HfTiV2Se2Te6 (P1)

HfTiV2Se2Te6 was modelled from HfZrSeTe3 (Cm; itself made from ZrTe2 by substitution) by replacing 50% of the Hf by Ti in an ordered pattern, then replacing Zr by V.

The geometry is from r2SCAN+D3(BJ) (our DFT code, 500 eV cutoff). Single-point runs followed with the hybrid HSE06+D3(BJ) (our DFT code).

Computing times, on virtual CPUs of a shared AMD EPYC server
Method | k-points | One run
r2SCAN+D3(BJ) (our DFT code) | 6×6×5 | 2 min on 16 CPUs
r2SCAN+D3(BJ) (VASP) | 6×6×5 | not given
r2SCAN+D3(BJ)-ATM (our DFT code) | 6×6×5 | 3.1 min on 4 CPUs
HISS (our DFT code) | 3×3×3 | 4.9 min on 4 CPUs
HSE06+D3(BJ) (our DFT code) | 6×6×5 | 5.8 min on 16 CPUs
One run is the wall time to compute the 12-atom cell from scratch, at fixed geometry with those k-points, plus any analysis of its bands, orbitals and charges, which differs between methods.

r2SCAN+D3(BJ) tends to overstate a metal's moments. HSE06+D3(BJ) tends to make a metal's bands too wide and its moments too large, so a GGA is often nearer to measurement. The density of states is a broadened average over interpolated bands, and can be 20% or more from the value at the Fermi level itself. Bulk HfTiV2Se2Te6 was computed with parallel spins. At its relaxed geometry under rVV10, the lower of two antiparallel starts ends within 15 meV per magnetic atom, so the true order is left open.

The crystal is triclinic (P1). Its primitive cell in POSCAR format:
HfTiV2Se2Te6
1.0
7.2642 1.8435 0.0876
4.4533 -1.8606 5.8764
2.8218 -3.7131 -5.7894
Se V Te Ti Hf
2 2 6 1 1
Direct
0.7175 0.0677 0.8252
0.2081 0.5529 0.3292
0.0177 0.9752 0.4871
0.4836 0.5088 0.0218
0.7998 0.4498 0.6746
0.296 0.959 0.1667
0.1922 0.5392 0.8452
0.7084 0.0211 0.3268
0.2981 0.9685 0.6744
0.8081 0.457 0.164
0.98 0.0042 0.9878
0.4905 0.4968 0.4973

Property | Method and value
Formation energy (eV/atom) | r2SCAN+D3(BJ) gives −0.756
Spin moment per atom (μB) | r2SCAN+D3(BJ) gives 0.24, HSE06+D3(BJ) gives 0.26
Volume per atom (Å³) | r2SCAN+D3(BJ) gives 26.16
Density of states within 0.4 eV of E_F (states/eV per atom) | r2SCAN+D3(BJ) gives 0.48, HSE06+D3(BJ) gives 0.28

It has no band gap in r2SCAN+D3(BJ), and the states at the Fermi level are mainly V d and Te p. It has none in HSE06+D3(BJ) either. rVV10 in our DFT code disagrees on the formation energy, giving −0.555 eV/atom.